Relaxed structures: MoPt2

Hydrostatic pressure was applied to MoPt2. The atoms and the lattice relaxed at each pressure.

MoPt2 (Immm), relaxed in TM (VASP):
{"group": "Immm", "cell": {"a": 2.749, "b": 3.946, "c": 8.272}, "sites": [["Mo", "2a", 0, 0, 0], ["Pt", "4i", 0, 0, 0.3363]]}

MoPt2 (Immm), relaxed in HSE12s (our DFT code):
{"group": "Immm", "cell": {"a": 2.736, "b": 3.938, "c": 8.24}, "sites": [["Mo", "2a", 0, 0, 0], ["Pt", "4i", 0, 0, 0.3368]]}

MoPt2 (Immm), relaxed in rev-vdW-DF2 (CP2K):
{"group": "Immm", "cell": {"a": 2.766, "b": 3.965, "c": 8.33}, "sites": [["Mo", "2a", 0, 0, 0], ["Pt", "4i", 0, 0, 0.3366]]}

MoPt2 (Immm), at 4 GPa, relaxed in r2SCAN (our DFT code):
{"group": "Immm", "cell": {"a": 2.744, "b": 3.941, "c": 8.269}, "sites": [["Mo", "2a", 0, 0, 0], ["Pt", "4i", 0, 0, 0.3365]]}

MoPt2 (Immm), at 4 GPa, relaxed in PBEsol (GPAW):
{"group": "Immm", "cell": {"a": 2.732, "b": 3.918, "c": 8.225}, "sites": [["Mo", "2a", 0, 0, 0], ["Pt", "4i", 0, 0, 0.3364]]}

MoPt2 (Immm), at 4 GPa, relaxed in TM (VASP):
{"group": "Immm", "cell": {"a": 2.736, "b": 3.93, "c": 8.236}, "sites": [["Mo", "2a", 0, 0, 0], ["Pt", "4i", 0, 0, 0.3362]]}

MoPt2 (Immm), at 4 GPa, relaxed in HSE06 (our DFT code):
{"group": "Immm", "cell": {"a": 2.732, "b": 3.927, "c": 8.224}, "sites": [["Mo", "2a", 0, 0, 0], ["Pt", "4i", 0, 0, 0.3367]]}

MoPt2 (Immm), at 4 GPa, relaxed in HSE12s (our DFT code):
{"group": "Immm", "cell": {"a": 2.724, "b": 3.923, "c": 8.205}, "sites": [["Mo", "2a", 0, 0, 0], ["Pt", "4i", 0, 0, 0.3367]]}

MoPt2 (Immm), at 4 GPa, relaxed in rev-vdW-DF2 (CP2K):
{"group": "Immm", "cell": {"a": 2.753, "b": 3.948, "c": 8.292}, "sites": [["Mo", "2a", 0, 0, 0], ["Pt", "4i", 0, 0, 0.3365]]}

MoPt2 (Immm), at 8 GPa, relaxed in r2SCAN (our DFT code):
{"group": "Immm", "cell": {"a": 2.732, "b": 3.926, "c": 8.234}, "sites": [["Mo", "2a", 0, 0, 0], ["Pt", "4i", 0, 0, 0.3364]]}

MoPt2 (Immm), at 8 GPa, relaxed in PBEsol (GPAW):
{"group": "Immm", "cell": {"a": 2.72, "b": 3.904, "c": 8.191}, "sites": [["Mo", "2a", 0, 0, 0], ["Pt", "4i", 0, 0, 0.3363]]}

MoPt2 (Immm), at 8 GPa, relaxed in TM (VASP):
{"group": "Immm", "cell": {"a": 2.725, "b": 3.915, "c": 8.203}, "sites": [["Mo", "2a", 0, 0, 0], ["Pt", "4i", 0, 0, 0.3361]]}

MoPt2 (Immm), at 8 GPa, relaxed in HSE06 (our DFT code):
{"group": "Immm", "cell": {"a": 2.721, "b": 3.913, "c": 8.191}, "sites": [["Mo", "2a", 0, 0, 0], ["Pt", "4i", 0, 0, 0.3366]]}

MoPt2 (Immm), at 8 GPa, relaxed in HSE12s (our DFT code):
{"group": "Immm", "cell": {"a": 2.713, "b": 3.909, "c": 8.173}, "sites": [["Mo", "2a", 0, 0, 0], ["Pt", "4i", 0, 0, 0.3366]]}

MoPt2 (Immm), at 8 GPa, relaxed in rev-vdW-DF2 (CP2K):
{"group": "Immm", "cell": {"a": 2.741, "b": 3.933, "c": 8.257}, "sites": [["Mo", "2a", 0, 0, 0], ["Pt", "4i", 0, 0, 0.3364]]}

MoPt2 (Immm), at 12 GPa, relaxed in r2SCAN (our DFT code):
{"group": "Immm", "cell": {"a": 2.721, "b": 3.912, "c": 8.202}, "sites": [["Mo", "2a", 0, 0, 0], ["Pt", "4i", 0, 0, 0.3363]]}

MoPt2 (Immm), at 12 GPa, relaxed in PBEsol (GPAW):
{"group": "Immm", "cell": {"a": 2.71, "b": 3.889, "c": 8.16}, "sites": [["Mo", "2a", 0, 0, 0], ["Pt", "4i", 0, 0, 0.3362]]}

MoPt2 (Immm), at 12 GPa, relaxed in TM (VASP):
{"group": "Immm", "cell": {"a": 2.714, "b": 3.901, "c": 8.172}, "sites": [["Mo", "2a", 0, 0, 0], ["Pt", "4i", 0, 0, 0.336]]}

MoPt2 (Immm), at 12 GPa, relaxed in HSE06 (our DFT code):
{"group": "Immm", "cell": {"a": 2.71, "b": 3.9, "c": 8.16}, "sites": [["Mo", "2a", 0, 0, 0], ["Pt", "4i", 0, 0, 0.3365]]}

MoPt2 (Immm), at 12 GPa, relaxed in HSE12s (our DFT code):
{"group": "Immm", "cell": {"a": 2.702, "b": 3.896, "c": 8.143}, "sites": [["Mo", "2a", 0, 0, 0], ["Pt", "4i", 0, 0, 0.3365]]}

MoPt2 (Immm), at 12 GPa, relaxed in rev-vdW-DF2 (CP2K):
{"group": "Immm", "cell": {"a": 2.73, "b": 3.918, "c": 8.224}, "sites": [["Mo", "2a", 0, 0, 0], ["Pt", "4i", 0, 0, 0.3363]]}
